Relaxed structures: Pt2PdNi3

In Pt2PdNi3, every Ni atom was replaced by Mn, Fe or Co. Each began in the structure of Pt2PdNi3, and the atoms and the lattice relaxed within its symmetry.

Pt2PdNi3 (P3m1), spin-polarized, relaxed in r2SCAN:
{"group": "P3m1", "cell": {"a": 2.691, "c": 12.711}, "sites": [["Ni", "1b", "1/3", "2/3", 0.1592], ["Ni", "1b", "1/3", "2/3", 0.6804], ["Ni", "1c", "2/3", "1/3", 0.8279], ["Pd", "1a", 0, 0, 0.9944], ["Pt", "1a", 0, 0, 0.5158], ["Pt", "1c", "2/3", "1/3", 0.3223]]}

Pt2PdNi3 (P3m1), spin-polarized, relaxed in HSE06:
{"group": "P3m1", "cell": {"a": 2.721, "c": 12.807}, "sites": [["Ni", "1b", "1/3", "2/3", 0.1611], ["Ni", "1b", "1/3", "2/3", 0.6755], ["Ni", "1c", "2/3", "1/3", 0.8305], ["Pd", "1a", 0, 0, 0.998], ["Pt", "1a", 0, 0, 0.5123], ["Pt", "1c", "2/3", "1/3", 0.3226]]}

Pt2PdNi3 (P3m1), spin-polarized, relaxed in HSE12 (doubtful):
{"group": "P3m1", "cell": {"a": 2.73, "c": 12.836}, "sites": [["Ni", "1b", "1/3", "2/3", 0.1615], ["Ni", "1b", "1/3", "2/3", 0.6743], ["Ni", "1c", "2/3", "1/3", 0.8311], ["Pd", "1a", 0, 0, 0.9996], ["Pt", "1a", 0, 0, 0.5111], ["Pt", "1c", "2/3", "1/3", 0.3224]]}

Pt2PdMn3 (P3m1), spin-polarized, not the ground state, relaxed in PBEsol:
{"group": "P3m1", "cell": {"a": 2.743, "c": 12.747}, "sites": [["Mn", "1b", "1/3", "2/3", 0.1609], ["Mn", "1b", "1/3", "2/3", 0.6761], ["Mn", "1c", "2/3", "1/3", 0.828], ["Pd", "1a", 0, 0, 0.9934], ["Pt", "1a", 0, 0, 0.5152], ["Pt", "1c", "2/3", "1/3", 0.3264]]}

Pt2PdMn3 (P3m1), spin-polarized, not the ground state, relaxed in HSE06:
{"group": "P3m1", "cell": {"a": 2.895, "c": 13.175}, "sites": [["Mn", "1b", "1/3", "2/3", 0.1673], ["Mn", "1b", "1/3", "2/3", 0.6573], ["Mn", "1c", "2/3", "1/3", 0.8447], ["Pd", "1a", 0, 0, 0.0056], ["Pt", "1a", 0, 0, 0.5018], ["Pt", "1c", "2/3", "1/3", 0.3234]]}

Pt2PdMn3 (P3m1), spin-polarized, not the ground state, relaxed in HSE12:
{"group": "P3m1", "cell": {"a": 2.913, "c": 13.193}, "sites": [["Mn", "1b", "1/3", "2/3", 0.1681], ["Mn", "1b", "1/3", "2/3", 0.6549], ["Mn", "1c", "2/3", "1/3", 0.8469], ["Pd", "1a", 0, 0, 0.0062], ["Pt", "1a", 0, 0, 0.5006], ["Pt", "1c", "2/3", "1/3", 0.3232]]}

Pt2PdFe3 (P3m1), spin-polarized, unstable to distortion according to a learned potential, relaxed in PBEsol (doubtful: two programs disagree under PBEsol):
{"group": "P3m1", "cell": {"a": 2.712, "c": 12.701}, "sites": [["Fe", "1b", "1/3", "2/3", 0.1603], ["Fe", "1b", "1/3", "2/3", 0.6802], ["Fe", "1c", "2/3", "1/3", 0.8263], ["Pd", "1a", 0, 0, 0.9924], ["Pt", "1a", 0, 0, 0.5161], ["Pt", "1c", "2/3", "1/3", 0.3247]]}

Pt2PdFe3 (P3m1), spin-polarized, unstable to distortion according to a learned potential, relaxed in HSE06:
{"group": "P3m1", "cell": {"a": 2.755, "c": 12.914}, "sites": [["Fe", "1b", "1/3", "2/3", 0.1626], ["Fe", "1b", "1/3", "2/3", 0.6737], ["Fe", "1c", "2/3", "1/3", 0.8299], ["Pd", "1a", 0, 0, 0.9948], ["Pt", "1a", 0, 0, 0.5143], ["Pt", "1c", "2/3", "1/3", 0.3246]]}

Pt2PdFe3 (P3m1), spin-polarized, unstable to distortion according to a learned potential, relaxed in HSE12:
{"group": "P3m1", "cell": {"a": 2.762, "c": 12.883}, "sites": [["Fe", "1b", "1/3", "2/3", 0.1625], ["Fe", "1b", "1/3", "2/3", 0.6731], ["Fe", "1c", "2/3", "1/3", 0.8305], ["Pd", "1a", 0, 0, 0.9957], ["Pt", "1a", 0, 0, 0.5142], ["Pt", "1c", "2/3", "1/3", 0.324]]}

Pt2PdCo3 (P3m1), spin-polarized, relaxed in r2SCAN:
{"group": "P3m1", "cell": {"a": 2.678, "c": 12.858}, "sites": [["Co", "1b", "1/3", "2/3", 0.1596], ["Co", "1b", "1/3", "2/3", 0.6815], ["Co", "1c", "2/3", "1/3", 0.826], ["Pd", "1a", 0, 0, 0.994], ["Pt", "1a", 0, 0, 0.5159], ["Pt", "1c", "2/3", "1/3", 0.3229]]}
